Relaxed structures: Ba2S3

Films of Ba2S3 with (110) faces were cut to different thicknesses. Each has the bulk's composition, and bare surfaces. The in-plane lattice was held at the bulk's, and all atoms relaxed.

Ba2S3 (I41md), relaxed in r2SCAN (VASP):
{"group": "I4_1md", "cell": {"a": 6.013, "c": 16.106}, "sites": [["Ba", "4a", 0, 0, 0.2964], ["Ba", "4a", 0, 0, 0.6987], ["S", "4a", 0, 0, 0.5002], ["S", "8b", 0, 0.1746, 0.1087]]}

The (110) surface of Ba2S3 (I41md), 4.2 Å film, relaxed in r2SCAN (VASP):
10
Lattice="8.5024 0 0 -4.2512 8.0537 0 0 0 16.5637" pbc="T T F"
S 5.565 2.058 7.254
S 3.788 5.756 7.255
Ba -0.062 0.829 7.792
S 0.425 3.907 7.776
Ba 0.912 6.985 7.792
Ba 3.038 2.958 8.772
Ba -2.188 4.856 8.772
S -1.701 7.934 8.788
S 5.913 1.729 9.309
S 3.44 6.085 9.309

The (110) surface of Ba2S3 (I41md), 4.2 Å film, relaxed in PBEsol (VASP):
10
Lattice="8.3216 0 0 -4.1608 7.9571 0 0 0 16.5637" pbc="T T F"
S 5.431 2.056 7.263
S 3.723 5.664 7.264
S 0.416 3.86 7.734
Ba -0.055 0.804 7.761
Ba 0.887 6.916 7.761
Ba 2.967 2.937 8.802
Ba -2.135 4.783 8.803
S -1.664 7.839 8.829
S 5.804 1.685 9.3
S 3.35 6.035 9.301

The (110) surface of Ba2S3 (I41md), 6.2 Å film, relaxed in r2SCAN (VASP):
15
Lattice="8.5024 0 0 -4.2512 8.0537 0 0 0 18.6441" pbc="T T F"
S 5.221 5.974 6.742
S 0.083 3.914 7.125
Ba -0.085 0.883 7.243
Ba -0.148 6.886 7.489
S 3.703 6.038 8.186
S 5.619 1.42 8.6
S 2.126 0.449 9.322
Ba 2.126 3.555 9.322
Ba -2.126 4.371 9.322
S 7.134 1.42 10.045
S 0.548 6.038 10.458
Ba 4.399 6.886 11.155
Ba 4.336 0.883 11.402
S 4.168 3.914 11.519
S -0.97 5.974 11.903

The (110) surface of Ba2S3 (I41md), 6.2 Å film, relaxed in PBEsol (VASP):
15
Lattice="8.3216 0 0 -4.1608 7.9571 0 0 0 18.6441" pbc="T T F"
S 5.084 5.898 6.78
S 0.071 3.862 7.147
Ba -0.1 0.866 7.272
Ba -0.115 6.799 7.503
S 3.572 5.979 8.228
S 5.47 1.437 8.615
S 2.08 0.383 9.322
Ba 2.08 3.473 9.322
Ba -2.08 4.364 9.322
S 7.012 1.437 10.029
S 0.589 5.979 10.416
Ba 4.275 6.799 11.141
Ba 4.261 0.866 11.373
S 4.09 3.862 11.498
S -0.923 5.898 11.864

The (110) surface of Ba2S3 (I41md), 8.3 Å film, relaxed in r2SCAN (VASP):
20
Lattice="8.5024 0 0 -4.2512 8.0537 0 0 0 20.7245" pbc="T T F"
S 3.538 6.163 6.341
S 0.186 3.88 7.241
Ba -0.051 0.897 7.356
Ba 0.668 6.777 7.448
S 3.477 5.972 8.426
S 5.669 1.639 8.787
S 2.375 0.015 8.988
Ba -2.042 4.685 9.218
Ba 2.297 3.222 9.424
S 7.265 1.792 10.153
S 0.888 5.818 10.571
Ba 4.423 7.249 11.301
Ba 4.335 0.659 11.507
S 4.501 4.041 11.737
S -0.708 5.666 11.937
S 1.351 1.945 12.299
Ba 7.045 2.751 13.277
Ba 2.074 4.924 13.368
S 2.312 7.907 13.483
S 1.412 2.136 14.383

The (110) surface of Ba2S3 (I41md), 8.3 Å film, relaxed in PBEsol (VASP):
20
Lattice="8.3216 0 0 -4.1608 7.9571 0 0 0 20.7245" pbc="T T F"
S 3.481 6.073 6.427
S 0.187 3.828 7.276
Ba -0.066 0.884 7.426
Ba 0.638 6.698 7.484
S 3.38 5.918 8.508
S 5.536 1.626 8.828
S 2.329 0 9.014
Ba -1.998 4.633 9.237
Ba 2.257 3.172 9.434
S 7.141 1.792 10.195
S 0.899 5.77 10.529
Ba 4.338 7.151 11.291
Ba 4.243 0.654 11.488
S 4.409 3.978 11.711
S -0.705 5.604 11.896
S 1.3 1.94 12.216
Ba 6.88 2.719 13.24
Ba 2.014 4.863 13.298
S 2.267 7.806 13.449
S 1.4 2.094 14.297
